Relaxed structures: HfSeTe

In HfSeTe, one Se atom in 16 (site 1 of 4) was replaced by As, Br or Bi. All runs used one cell of 48 atoms, in which the atoms and the lattice relaxed.

HfSeTe (P3m1), relaxed in r2SCAN+D3(BJ) (our DFT code):
{"group": "P3m1", "cell": {"a": 3.856, "c": 26.054}, "sites": [["Hf", "1b", "1/3", "2/3", 0.2498], ["Hf", "1b", "1/3", "2/3", 0.4979], ["Hf", "1b", "1/3", "2/3", 0.7642], ["Hf", "1b", "1/3", "2/3", 0.9974], ["Se", "1a", 0, 0, 0.9393], ["Se", "1c", "2/3", "1/3", 0.0554], ["Se", "1c", "2/3", "1/3", 0.3062], ["Se", "1c", "2/3", "1/3", 0.8204], ["Te", "1a", 0, 0, 0.1797], ["Te", "1a", 0, 0, 0.429], ["Te", "1a", 0, 0, 0.694], ["Te", "1c", "2/3", "1/3", 0.5667]]}

HfSeTe (P3m1), relaxed in rVV10 (our DFT code):
{"group": "P3m1", "cell": {"a": 3.889, "c": 26.088}, "sites": [["Hf", "1a", 0, 0, 0.0026], ["Hf", "1a", 0, 0, 0.235], ["Hf", "1a", 0, 0, 0.5023], ["Hf", "1a", 0, 0, 0.7505], ["Se", "1b", "1/3", "2/3", 0.1777], ["Se", "1b", "1/3", "2/3", 0.693], ["Se", "1b", "1/3", "2/3", 0.9432], ["Se", "1c", "2/3", "1/3", 0.0619], ["Te", "1b", "1/3", "2/3", 0.4319], ["Te", "1c", "2/3", "1/3", 0.3068], ["Te", "1c", "2/3", "1/3", 0.5727], ["Te", "1c", "2/3", "1/3", 0.8222]]}

HfSeTe (P3m1), relaxed in BEEF-vdW (VASP):
{"group": "P3m1", "cell": {"a": 3.872, "c": 27.694}, "sites": [["Hf", "1a", 0, 0, 0.0026], ["Hf", "1a", 0, 0, 0.2392], ["Hf", "1a", 0, 0, 0.5009], ["Hf", "1a", 0, 0, 0.7483], ["Se", "1b", "1/3", "2/3", 0.0581], ["Se", "1c", "2/3", "1/3", 0.1855], ["Se", "1c", "2/3", "1/3", 0.6945], ["Se", "1c", "2/3", "1/3", 0.9471], ["Te", "1b", "1/3", "2/3", 0.3065], ["Te", "1b", "1/3", "2/3", 0.5669], ["Te", "1b", "1/3", "2/3", 0.8156], ["Te", "1c", "2/3", "1/3", 0.4349]]}

HfSeTe (P3m1), relaxed in HSE06+D3(BJ) (our DFT code):
{"group": "P3m1", "cell": {"a": 3.791, "c": 24.96}, "sites": [["Hf", "1a", 0, 0, 0.2501], ["Hf", "1a", 0, 0, 0.4986], ["Hf", "1a", 0, 0, 0.7627], ["Hf", "1a", 0, 0, 0.9976], ["Se", "1b", "1/3", "2/3", 0.0591], ["Se", "1b", "1/3", "2/3", 0.3101], ["Se", "1b", "1/3", "2/3", 0.8225], ["Se", "1c", "2/3", "1/3", 0.9363], ["Te", "1b", "1/3", "2/3", 0.571], ["Te", "1c", "2/3", "1/3", 0.1767], ["Te", "1c", "2/3", "1/3", 0.4261], ["Te", "1c", "2/3", "1/3", 0.6892]]}

As substituting for Se (site 1 of 4) in HfSeTe (P3m1), 1 in 16, relaxed in r2SCAN+D3(BJ) (our DFT code):
{"group": "P3m1", "cell": {"a": 7.708, "c": 25.77}, "sites": [["As", "1a", 0, 0, 0.058], ["Hf", "1b", "1/3", "2/3", 0.2468], ["Hf", "1b", "1/3", "2/3", 0.4972], ["Hf", "1b", "1/3", "2/3", 0.7663], ["Hf", "1b", "1/3", "2/3", 0.9988], ["Hf", "3d", 0.327, 0.1635, 0.9996], ["Hf", "3d", 0.3331, 0.1666, 0.2473], ["Hf", "3d", 0.3333, 0.1667, 0.4972], ["Hf", "3d", 0.3334, 0.1667, 0.7662], ["Se", "1a", 0, 0, 0.3046], ["Se", "1a", 0, 0, 0.8225], ["Se", "1c", "2/3", "1/3", 0.9413], ["Se", "3d", 0.0006, 0.5003, 0.3043], ["Se", "3d", 0.0018, 0.5009, 0.0574], ["Se", "3d", 0.1675, 0.335, 0.9397], ["Se", "3d", 0.5001, 0.0002, 0.8226], ["Te", "1a", 0, 0, 0.5669], ["Te", "1c", "2/3", "1/3", 0.1765], ["Te", "1c", "2/3", "1/3", 0.4274], ["Te", "1c", "2/3", "1/3", 0.6948], ["Te", "3d", 0.166, 0.3319, 0.1761], ["Te", "3d", 0.1667, 0.3334, 0.4275], ["Te", "3d", 0.1667, 0.3335, 0.6949], ["Te", "3d", 0.5, 0, 0.5668]]}

As substituting for Se (site 1 of 4) in HfSeTe (P3m1), 1 in 16, relaxed in rVV10 (our DFT code):
{"group": "P3m1", "cell": {"a": 7.787, "c": 25.829}, "sites": [["As", "1a", 0, 0, 0.059], ["Hf", "1b", "1/3", "2/3", 0.2471], ["Hf", "1b", "1/3", "2/3", 0.4973], ["Hf", "1b", "1/3", "2/3", 0.7664], ["Hf", "1b", "1/3", "2/3", 0.9985], ["Hf", "3d", 0.3267, 0.1634, 0.9993], ["Hf", "3d", 0.3331, 0.1666, 0.2476], ["Hf", "3d", 0.3333, 0.1667, 0.4972], ["Hf", "3d", 0.3334, 0.1667, 0.7663], ["Se", "1a", 0, 0, 0.3059], ["Se", "1a", 0, 0, 0.8237], ["Se", "1c", "2/3", "1/3", 0.9399], ["Se", "3d", 0.0006, 0.5003, 0.3057], ["Se", "3d", 0.0016, 0.5008, 0.0581], ["Se", "3d", 0.1676, 0.3351, 0.9383], ["Se", "3d", 0.5001, 0.0003, 0.8238], ["Te", "1a", 0, 0, 0.5682], ["Te", "1c", "2/3", "1/3", 0.1756], ["Te", "1c", "2/3", "1/3", 0.4262], ["Te", "1c", "2/3", "1/3", 0.6937], ["Te", "3d", 0.166, 0.3319, 0.1752], ["Te", "3d", 0.1667, 0.3334, 0.4262], ["Te", "3d", 0.1668, 0.3335, 0.6937], ["Te", "3d", 0.5, 0, 0.5682]]}

As substituting for Se (site 1 of 4) in HfSeTe (P3m1), 1 in 16, relaxed in BEEF-vdW (VASP):
{"group": "P3m1", "cell": {"a": 7.738, "c": 27.233}, "sites": [["As", "1a", 0, 0, 0.0581], ["Hf", "1b", "1/3", "2/3", 0.0005], ["Hf", "1b", "1/3", "2/3", 0.2471], ["Hf", "1b", "1/3", "2/3", 0.4974], ["Hf", "1b", "1/3", "2/3", 0.7641], ["Hf", "3d", 0.3269, 0.1635, 0.0012], ["Hf", "3d", 0.3332, 0.1666, 0.2473], ["Hf", "3d", 0.3333, 0.1667, 0.4974], ["Hf", "3d", 0.3333, 0.1667, 0.7641], ["Se", "1a", 0, 0, 0.3022], ["Se", "1a", 0, 0, 0.8183], ["Se", "1c", "2/3", "1/3", 0.9447], ["Se", "3d", 0.0002, 0.5001, 0.3022], ["Se", "3d", 0.0016, 0.5008, 0.057], ["Se", "3d", 0.1678, 0.3355, 0.9435], ["Se", "3d", 0.5, 0.0001, 0.8183], ["Te", "1a", 0, 0, 0.5646], ["Te", "1c", "2/3", "1/3", 0.179], ["Te", "1c", "2/3", "1/3", 0.4301], ["Te", "1c", "2/3", "1/3", 0.6953], ["Te", "3d", 0.1663, 0.3326, 0.1787], ["Te", "3d", 0.1667, 0.3333, 0.4301], ["Te", "3d", 0.1667, 0.3333, 0.6953], ["Te", "3d", 0.5, 0, 0.5646]]}

As substituting for Se (site 1 of 4) in HfSeTe (P3m1), 1 in 16, relaxed in HSE06+D3(BJ) (our DFT code):
{"group": "P3m1", "cell": {"a": 7.575, "c": 24.677}, "sites": [["As", "1a", 0, 0, 0.0626], ["Hf", "1b", "1/3", "2/3", 0.2471], ["Hf", "1b", "1/3", "2/3", 0.4979], ["Hf", "1b", "1/3", "2/3", 0.7645], ["Hf", "1b", "1/3", "2/3", 0.9989], ["Hf", "3d", 0.3267, 0.1634, 0.0001], ["Hf", "3d", 0.3329, 0.1665, 0.2478], ["Hf", "3d", 0.3333, 0.1667, 0.4978], ["Hf", "3d", 0.3334, 0.1667, 0.7643], ["Se", "1a", 0, 0, 0.309], ["Se", "1a", 0, 0, 0.8242], ["Se", "1c", "2/3", "1/3", 0.9386], ["Se", "3d", 0.0011, 0.5005, 0.3086], ["Se", "3d", 0.0018, 0.5009, 0.0611], ["Se", "3d", 0.1674, 0.3349, 0.9367], ["Se", "3d", 0.5002, 0.0004, 0.8244], ["Te", "1a", 0, 0, 0.5711], ["Te", "1c", "2/3", "1/3", 0.174], ["Te", "1c", "2/3", "1/3", 0.4244], ["Te", "1c", "2/3", "1/3", 0.6896], ["Te", "3d", 0.1654, 0.3309, 0.1732], ["Te", "3d", 0.1667, 0.3335, 0.4245], ["Te", "3d", 0.1668, 0.3335, 0.6896], ["Te", "3d", 0.5, 0.0001, 0.5711]]}

Br substituting for Se (site 1 of 4) in HfSeTe (P3m1), 1 in 16, relaxed in r2SCAN+D3(BJ) (our DFT code):
{"group": "P3m1", "cell": {"a": 7.708, "c": 26.104}, "sites": [["Br", "1a", 0, 0, 0.0578], ["Hf", "1b", "1/3", "2/3", 0.2507], ["Hf", "1b", "1/3", "2/3", 0.4982], ["Hf", "1b", "1/3", "2/3", 0.7637], ["Hf", "1b", "1/3", "2/3", 0.9964], ["Hf", "3d", 0.3332, 0.1666, 0.7638], ["Hf", "3d", 0.3333, 0.1667, 0.4982], ["Hf", "3d", 0.3336, 0.1668, 0.2506], ["Hf", "3d", 0.3466, 0.1733, 0.9953], ["Se", "1a", 0, 0, 0.3068], ["Se", "1a", 0, 0, 0.8201], ["Se", "1c", "2/3", "1/3", 0.9354], ["Se", "3d", 0.0001, 0.5001, 0.3069], ["Se", "3d", 0.0002, 0.5001, 0.8201], ["Se", "3d", 0.1648, 0.3297, 0.9396], ["Se", "3d", 0.501, 0.0021, 0.0549], ["Te", "1a", 0, 0, 0.567], ["Te", "1c", "2/3", "1/3", 0.1805], ["Te", "1c", "2/3", "1/3", 0.4294], ["Te", "1c", "2/3", "1/3", 0.6938], ["Te", "3d", 0.1667, 0.3333, 0.6938], ["Te", "3d", 0.1667, 0.3333, 0.4294], ["Te", "3d", 0.1668, 0.3337, 0.1806], ["Te", "3d", 0.5, 0, 0.567]]}

Br substituting for Se (site 1 of 4) in HfSeTe (P3m1), 1 in 16, relaxed in rVV10 (our DFT code):
{"group": "P3m1", "cell": {"a": 7.776, "c": 26.146}, "sites": [["Br", "1a", 0, 0, 0.059], ["Hf", "1b", "1/3", "2/3", 0.2503], ["Hf", "1b", "1/3", "2/3", 0.498], ["Hf", "1b", "1/3", "2/3", 0.7645], ["Hf", "1b", "1/3", "2/3", 0.9965], ["Hf", "3d", 0.3332, 0.1666, 0.7646], ["Hf", "3d", 0.3333, 0.1667, 0.498], ["Hf", "3d", 0.3336, 0.1668, 0.2503], ["Hf", "3d", 0.3467, 0.1734, 0.9953], ["Se", "1a", 0, 0, 0.3076], ["Se", "1a", 0, 0, 0.8219], ["Se", "1c", "2/3", "1/3", 0.9342], ["Se", "3d", 0.0001, 0.5, 0.3077], ["Se", "3d", 0.0003, 0.5001, 0.8219], ["Se", "3d", 0.1648, 0.3297, 0.9385], ["Se", "3d", 0.501, 0.002, 0.0563], ["Te", "1a", 0, 0, 0.5682], ["Te", "1c", "2/3", "1/3", 0.1786], ["Te", "1c", "2/3", "1/3", 0.4277], ["Te", "1c", "2/3", "1/3", 0.693], ["Te", "3d", 0.1667, 0.3333, 0.693], ["Te", "3d", 0.1667, 0.3333, 0.4277], ["Te", "3d", 0.1669, 0.3338, 0.1787], ["Te", "3d", 0.5, 0, 0.5682]]}

Br substituting for Se (site 1 of 4) in HfSeTe (P3m1), 1 in 16, relaxed in BEEF-vdW (VASP):
{"group": "P3m1", "cell": {"a": 7.741, "c": 27.723}, "sites": [["Br", "1a", 0, 0, 0.0552], ["Hf", "1b", "1/3", "2/3", 0.2531], ["Hf", "1b", "1/3", "2/3", 0.4991], ["Hf", "1b", "1/3", "2/3", 0.7605], ["Hf", "1b", "1/3", "2/3", 0.996], ["Hf", "3d", 0.3332, 0.1666, 0.7605], ["Hf", "3d", 0.3333, 0.1667, 0.4991], ["Hf", "3d", 0.3335, 0.1668, 0.2531], ["Hf", "3d", 0.348, 0.174, 0.9952], ["Se", "1a", 0, 0, 0.3068], ["Se", "1a", 0, 0, 0.8142], ["Se", "1c", "2/3", "1/3", 0.9376], ["Se", "3d", 0.0001, 0.5001, 0.3068], ["Se", "3d", 0.0001, 0.5001, 0.8142], ["Se", "3d", 0.1648, 0.3295, 0.942], ["Se", "3d", 0.501, 0.002, 0.0522], ["Te", "1a", 0, 0, 0.565], ["Te", "1c", "2/3", "1/3", 0.1858], ["Te", "1c", "2/3", "1/3", 0.4331], ["Te", "1c", "2/3", "1/3", 0.6933], ["Te", "3d", 0.1667, 0.3333, 0.4331], ["Te", "3d", 0.1667, 0.3333, 0.6933], ["Te", "3d", 0.1667, 0.3335, 0.1859], ["Te", "3d", 0.5, 0, 0.565]]}

Br substituting for Se (site 1 of 4) in HfSeTe (P3m1), 1 in 16, relaxed in HSE06+D3(BJ) (our DFT code):
{"group": "P3m1", "cell": {"a": 7.573, "c": 25.042}, "sites": [["Br", "1a", 0, 0, 0.0608], ["Hf", "1b", "1/3", "2/3", 0.2511], ["Hf", "1b", "1/3", "2/3", 0.4989], ["Hf", "1b", "1/3", "2/3", 0.7621], ["Hf", "1b", "1/3", "2/3", 0.9969], ["Hf", "3d", 0.3332, 0.1666, 0.7623], ["Hf", "3d", 0.3333, 0.1667, 0.4989], ["Hf", "3d", 0.3336, 0.1668, 0.251], ["Hf", "3d", 0.3453, 0.1726, 0.9955], ["Se", "1a", 0, 0, 0.3108], ["Se", "1a", 0, 0, 0.8221], ["Se", "1c", "2/3", "1/3", 0.9324], ["Se", "3d", 0.0001, 0.5, 0.3109], ["Se", "3d", 0.0003, 0.5002, 0.8221], ["Se", "3d", 0.165, 0.33, 0.9364], ["Se", "3d", 0.501, 0.0019, 0.0586], ["Te", "1a", 0, 0, 0.5711], ["Te", "1c", "2/3", "1/3", 0.1776], ["Te", "1c", "2/3", "1/3", 0.4266], ["Te", "1c", "2/3", "1/3", 0.689], ["Te", "3d", 0.1666, 0.3333, 0.689], ["Te", "3d", 0.1667, 0.3333, 0.4266], ["Te", "3d", 0.167, 0.334, 0.1778], ["Te", "3d", 0.5, 0, 0.5711]]}

Bi substituting for Se (site 1 of 4) in HfSeTe (P3m1), 1 in 16, relaxed in r2SCAN+D3(BJ) (our DFT code):
{"group": "P3m1", "cell": {"a": 7.712, "c": 26.134}, "sites": [["Bi", "1a", 0, 0, 0.0699], ["Hf", "1b", "1/3", "2/3", 0.2519], ["Hf", "1b", "1/3", "2/3", 0.4981], ["Hf", "1b", "1/3", "2/3", 0.7637], ["Hf", "1b", "1/3", "2/3", 0.9962], ["Hf", "3d", 0.3332, 0.1666, 0.2508], ["Hf", "3d", 0.3333, 0.1666, 0.7637], ["Hf", "3d", 0.3333, 0.1667, 0.4981], ["Hf", "3d", 0.3369, 0.1684, 0.9942], ["Se", "1a", 0, 0, 0.3069], ["Se", "1a", 0, 0, 0.8195], ["Se", "1c", "2/3", "1/3", 0.9365], ["Se", "3d", 0.0001, 0.5, 0.8195], ["Se", "3d", 0.0008, 0.5004, 0.0537], ["Se", "3d", 0.1669, 0.3338, 0.9376], ["Se", "3d", 0.5006, 0.0012, 0.3075], ["Te", "1a", 0, 0, 0.5668], ["Te", "1c", "2/3", "1/3", 0.1805], ["Te", "1c", "2/3", "1/3", 0.4294], ["Te", "1c", "2/3", "1/3", 0.6935], ["Te", "3d", 0.0001, 0.5, 0.5667], ["Te", "3d", 0.1666, 0.3332, 0.4293], ["Te", "3d", 0.1667, 0.3334, 0.6935], ["Te", "3d", 0.1674, 0.3348, 0.1811]]}

Bi substituting for Se (site 1 of 4) in HfSeTe (P3m1), 1 in 16, relaxed in rVV10 (our DFT code):
{"group": "P3m1", "cell": {"a": 7.787, "c": 26.161}, "sites": [["Bi", "1a", 0, 0, 0.0708], ["Hf", "1b", "1/3", "2/3", 0.2523], ["Hf", "1b", "1/3", "2/3", 0.4981], ["Hf", "1b", "1/3", "2/3", 0.764], ["Hf", "1b", "1/3", "2/3", 0.9961], ["Hf", "3d", 0.3331, 0.1665, 0.2508], ["Hf", "3d", 0.3332, 0.1666, 0.764], ["Hf", "3d", 0.3333, 0.1667, 0.4981], ["Hf", "3d", 0.3376, 0.1688, 0.9938], ["Se", "1a", 0, 0, 0.308], ["Se", "1a", 0, 0, 0.821], ["Se", "1c", "2/3", "1/3", 0.9349], ["Se", "3d", 0.0001, 0.5001, 0.821], ["Se", "3d", 0.0005, 0.5002, 0.0547], ["Se", "3d", 0.1669, 0.3338, 0.9363], ["Se", "3d", 0.5007, 0.0014, 0.3087], ["Te", "1a", 0, 0, 0.5681], ["Te", "1c", "2/3", "1/3", 0.1791], ["Te", "1c", "2/3", "1/3", 0.428], ["Te", "1c", "2/3", "1/3", 0.6925], ["Te", "3d", 0.0001, 0.5, 0.5681], ["Te", "3d", 0.1666, 0.3332, 0.4279], ["Te", "3d", 0.1667, 0.3334, 0.6925], ["Te", "3d", 0.1676, 0.3353, 0.1798]]}

Bi substituting for Se (site 1 of 4) in HfSeTe (P3m1), 1 in 16, relaxed in BEEF-vdW (VASP):
{"group": "P3m1", "cell": {"a": 7.744, "c": 27.76}, "sites": [["Bi", "1a", 0, 0, 0.0685], ["Hf", "1b", "1/3", "2/3", 0.254], ["Hf", "1b", "1/3", "2/3", 0.4989], ["Hf", "1b", "1/3", "2/3", 0.7604], ["Hf", "1b", "1/3", "2/3", 0.9963], ["Hf", "3d", 0.333, 0.1665, 0.2531], ["Hf", "3d", 0.3333, 0.1667, 0.7604], ["Hf", "3d", 0.3333, 0.1667, 0.4989], ["Hf", "3d", 0.3362, 0.1681, 0.9937], ["Se", "1a", 0, 0, 0.3067], ["Se", "1a", 0, 0, 0.8138], ["Se", "1c", "2/3", "1/3", 0.9389], ["Se", "3d", 0.0001, 0.5, 0.8138], ["Se", "3d", 0.0007, 0.5003, 0.051], ["Se", "3d", 0.167, 0.334, 0.9399], ["Se", "3d", 0.5006, 0.0011, 0.3071], ["Te", "1a", 0, 0, 0.5648], ["Te", "1c", "2/3", "1/3", 0.1858], ["Te", "1c", "2/3", "1/3", 0.433], ["Te", "1c", "2/3", "1/3", 0.6931], ["Te", "3d", 0, 0.5, 0.5648], ["Te", "3d", 0.1666, 0.3333, 0.433], ["Te", "3d", 0.1667, 0.3333, 0.6931], ["Te", "3d", 0.1673, 0.3346, 0.1863]]}

Bi substituting for Se (site 1 of 4) in HfSeTe (P3m1), 1 in 16, relaxed in HSE06+D3(BJ) (our DFT code):
{"group": "P3m1", "cell": {"a": 7.58, "c": 25.002}, "sites": [["Bi", "1a", 0, 0, 0.073], ["Hf", "1b", "1/3", "2/3", 0.2523], ["Hf", "1b", "1/3", "2/3", 0.4987], ["Hf", "1b", "1/3", "2/3", 0.7622], ["Hf", "1b", "1/3", "2/3", 0.9969], ["Hf", "3d", 0.3332, 0.1666, 0.2508], ["Hf", "3d", 0.3333, 0.1666, 0.7622], ["Hf", "3d", 0.3333, 0.1666, 0.4986], ["Hf", "3d", 0.3373, 0.1687, 0.9949], ["Se", "1a", 0, 0, 0.3107], ["Se", "1a", 0, 0, 0.8216], ["Se", "1c", "2/3", "1/3", 0.9337], ["Se", "3d", 0.0001, 0.5001, 0.8217], ["Se", "3d", 0.0003, 0.5002, 0.0579], ["Se", "3d", 0.1672, 0.3343, 0.9349], ["Se", "3d", 0.5006, 0.0011, 0.3113], ["Te", "1a", 0, 0, 0.571], ["Te", "1c", "2/3", "1/3", 0.1772], ["Te", "1c", "2/3", "1/3", 0.4263], ["Te", "1c", "2/3", "1/3", 0.6887], ["Te", "3d", 0, 0.5, 0.5709], ["Te", "3d", 0.1666, 0.3332, 0.4263], ["Te", "3d", 0.1667, 0.3334, 0.6886], ["Te", "3d", 0.1675, 0.335, 0.1778]]}
